Relaxed structures: CuAgAl2Se2Te2

In CuAgAl2Se2Te2, every Al atom was replaced by Sc, Ga or In. Each began in the structure of CuAgAl2Se2Te2, and the atoms and the lattice relaxed within its symmetry.

CuAgAl2Se2Te2 (P1), relaxed in r2SCAN (our DFT code):
8
Lattice="4.2218 -4.2245 0.0026 4.2303 4.233 0.0412 -4.1261 0.0228 5.7782" pbc="T T T"
Ag 4.199 -3.041 0.01
Te 0.136 -1.142 1.498
Se 4.374 -0.911 1.557
Al 2.357 -0.953 2.902
Cu 2.18 3.097 2.93
Te -1.836 1.043 4.289
Se 2.171 1.045 4.273
Al 0.301 0.984 5.802

CuAgAl2Se2Te2 (P1), relaxed in TM (VASP):
8
Lattice="4.1854 -4.1868 0.0048 4.2023 4.2036 0.0554 -4.0831 0.027 5.7212" pbc="T T T"
Ag 4.118 -2.98 0.014
Te 0.147 -1.117 1.469
Se 4.371 -0.901 1.566
Al 2.351 -0.959 2.878
Cu 2.202 3.085 2.915
Se 2.158 1.038 4.226
Te -1.834 1.02 4.268
Al 0.307 0.981 5.755

CuAgAl2Se2Te2 (P1), relaxed in HISS (our DFT code):
8
Lattice="4.2345 -4.237 0.0091 4.2392 4.2417 0.0388 -4.1336 0.0188 5.7446" pbc="T T T"
Ag 4.225 -3.067 0.016
Te 0.159 -1.16 1.492
Se 4.353 -0.903 1.538
Al 2.361 -0.954 2.89
Cu 2.174 3.101 2.91
Se 2.172 1.021 4.263
Te -1.818 1.071 4.263
Al 0.302 0.984 5.77

CuAgGa2Se2Te2 (P1), relaxed in PBEsol (our DFT code):
8
Lattice="4.1814 -4.1824 -0.0038 4.1848 4.1859 0.0249 -4.0998 0.0182 5.8042" pbc="T T T"
Ag 4.178 -3.022 0.001
Te 0.086 -1.098 1.51
Se 4.357 -0.954 1.536
Ga 2.32 -0.952 2.907
Cu 2.127 3.05 2.923
Te -1.859 0.996 4.301
Se 2.187 1.082 4.288
Ga 0.281 0.983 5.816

CuAgGa2Se2Te2 (P1), relaxed in HISS (our DFT code):
8
Lattice="4.2343 -4.2363 0.0061 4.2381 4.24 0.0337 -4.1388 0.0177 5.757" pbc="T T T"
Ag 4.231 -3.066 0.011
Te 0.146 -1.149 1.496
Se 4.366 -0.92 1.532
Ga 2.352 -0.965 2.894
Cu 2.166 3.092 2.909
Se 2.185 1.038 4.271
Te -1.83 1.058 4.27
Ga 0.289 0.996 5.778

CuAgIn2Se2Te2 (P1), relaxed in PBEsol (our DFT code):
8
Lattice="4.3016 -4.3023 -0.0218 4.3061 4.307 0.0073 -4.2437 0.0174 6.12" pbc="T T T"
Ag 4.323 -3.107 -0.016
Se 4.57 -1.08 1.596
Te -0.038 -1.03 1.594
In 2.371 -0.987 3.046
Cu 2.176 3.129 3.064
Te -2.032 0.918 4.526
Se 2.33 1.22 4.496
In 0.27 1.024 6.113

CuAgIn2Se2Te2 (P1), relaxed in HISS (our DFT code):
8
Lattice="4.3463 -4.3479 -0.014 4.351 4.3527 0.0172 -4.2754 0.019 6.1079" pbc="T T T"
Ag 4.368 -3.141 -0.008
Te 0.028 -1.084 1.587
Se 4.566 -1.036 1.603
In 2.399 -0.996 3.049
Cu 2.212 3.163 3.067
Te -1.996 0.983 4.518
Se 2.314 1.168 4.506
In 0.274 1.037 6.11

CuAgGa2Se2Te2 (P1), held on the lattice of CuAgAl2Se2Te2, relaxed in r2SCAN (our DFT code):
8
Lattice="4.2217 -4.2243 0.0025 4.2301 4.2327 0.0411 -4.1261 0.0229 5.7786" pbc="T T T"
Ag 4.201 -3.041 0.009
Te 0.118 -1.127 1.5
Se 4.396 -0.934 1.552
Ga 2.351 -0.965 2.904
Cu 2.172 3.092 2.928
Te -1.847 1.025 4.291
Se 2.195 1.071 4.275
Ga 0.294 1 5.803

CuAgGa2Se2Te2 (P1), held on the lattice of CuAgAl2Se2Te2, relaxed in PBEsol (our DFT code):
8
Lattice="4.1787 -4.1793 0.0015 4.1837 4.1843 0.0324 -4.0891 0.019 5.7771" pbc="T T T"
Ag 4.169 -3.016 0.007
Te 0.092 -1.096 1.504
Se 4.361 -0.952 1.538
Ga 2.323 -0.953 2.9
Cu 2.131 3.05 2.917
Te -1.851 0.996 4.285
Se 2.193 1.081 4.275
Ga 0.288 0.985 5.796

CuAgGa2Se2Te2 (P1), held on the lattice of CuAgAl2Se2Te2, relaxed in HISS (our DFT code):
8
Lattice="4.234 -4.2369 0.01 4.2387 4.2415 0.0389 -4.1325 0.0183 5.7444" pbc="T T T"
Ag 4.227 -3.067 0.015
Te 0.149 -1.149 1.495
Se 4.369 -0.92 1.534
Ga 2.356 -0.965 2.892
Cu 2.169 3.094 2.908
Se 2.19 1.039 4.266
Te -1.825 1.059 4.263
Ga 0.294 0.998 5.771
